Relaxed structures: In2AsSb

In In2AsSb, one Sb atom in 7 was replaced by Si, Ge or Sn. All runs used one cell of 28 atoms, in which the atoms and the lattice relaxed.

Sn substituting for Sb in In2AsSb (R3m), 1 in 7, relaxed in PBEsol:
{"group": "R3", "cell": {"a": 11.738, "c": 22.053}, "sites": [["As", "3a", 0, 0, 0.2684], ["As", "9b", 0.0478, 0.8083, 0.9353], ["As", "9b", 0.1427, 0.4291, 0.267], ["In", "3a", 0, 0, 0.149], ["In", "3a", 0, 0, 0.6396], ["In", "9b", 0.0463, 0.8132, 0.816], ["In", "9b", 0.0498, 0.8106, 0.3052], ["In", "9b", 0.141, 0.4273, 0.1478], ["In", "9b", 0.1427, 0.4285, 0.638], ["Sb", "9b", 0.0471, 0.8081, 0.4336], ["Sb", "9b", 0.1447, 0.4277, 0.7664], ["Sn", "3a", 0, 0, 0.7652]]}
